Relaxed structures: In2Si2O7

Films of In2Si2O7 with (110) faces were cut to different thicknesses. Each has the bulk's composition, and bare surfaces. The in-plane lattice was held at the bulk's, and all atoms relaxed.

The (110) surface of In2Si2O7 (C2/m), 5.2 Å film, relaxed in PBEsol (VASP):
11
Lattice="4.7313 0.0001 0 -0.7251 5.4055 0 0 0 17.0711" pbc="T T F"
O 3.32 3.25 6.433
O 1.562 1.044 6.457
In -0.102 4.718 7.05
Si 2.321 2.254 7.284
O 1.22 3.312 7.977
O 3.091 1.529 8.536
O -0.494 5.152 9.094
Si 3.861 0.805 9.787
In 0.828 3.746 10.021
O -0.111 2.015 10.614
O 2.137 5.214 10.638

The (110) surface of In2Si2O7 (C2/m), 10.4 Å film, relaxed in PBEsol (VASP):
22
Lattice="4.7313 0.0001 0 -0.7251 5.4055 0 0 0 22.2559" pbc="T T F"
O 3.252 3.302 6.361
O 1.608 1.01 6.593
In -0.078 4.651 7.06
Si 2.355 2.29 7.307
O 1.243 3.293 8.069
O 3.344 1.713 8.484
O 3.998 4.908 9.033
Si 3.835 0.728 9.678
In 0.715 3.644 10.138
O 2.554 0.079 10.454
O 0.006 1.69 10.661
O 2.169 2.898 11.595
O -0.378 4.509 11.802
In 1.461 0.944 12.118
Si 3.072 3.86 12.578
O 2.184 5.086 13.222
O 3.563 2.875 13.772
O 0.933 1.295 14.187
Si -0.179 2.298 14.949
In 1.528 5.343 15.196
O 0.568 3.578 15.663
O 3.655 1.287 15.894

The (110) surface of In2Si2O7 (C2/m), 15.6 Å film, relaxed in PBEsol (VASP):
33
Lattice="4.7313 0.0001 0 -0.7251 5.4055 0 0 0 27.4406" pbc="T T F"
O 3.249 3.286 6.356
O 1.602 1.006 6.578
In -0.086 4.648 7.041
Si 2.345 2.283 7.302
O 1.233 3.292 8.057
O 3.31 1.708 8.498
O 3.994 4.917 9.006
Si 3.836 0.724 9.68
In 0.71 3.645 10.127
O 2.559 0.067 10.47
O 0.007 1.706 10.646
O 2.136 2.896 11.677
O -0.464 4.581 11.687
In 1.446 0.922 12.124
Si 3.069 3.916 12.57
O 2.137 5.063 13.296
O 3.816 3.059 13.72
O 0.764 1.054 14.145
Si -0.168 2.201 14.871
In 1.455 5.195 15.317
O 3.365 1.537 15.753
O 0.765 3.221 15.763
O 2.894 4.412 16.795
O 1.068 0.644 16.971
In 2.191 2.473 17.314
Si 3.796 5.394 17.761
O 3.639 1.201 18.434
O -0.409 4.409 18.942
O 1.669 2.825 19.383
Si 0.556 3.834 20.138
In 2.987 1.47 20.4
O 1.3 5.111 20.862
O -0.348 2.831 21.085
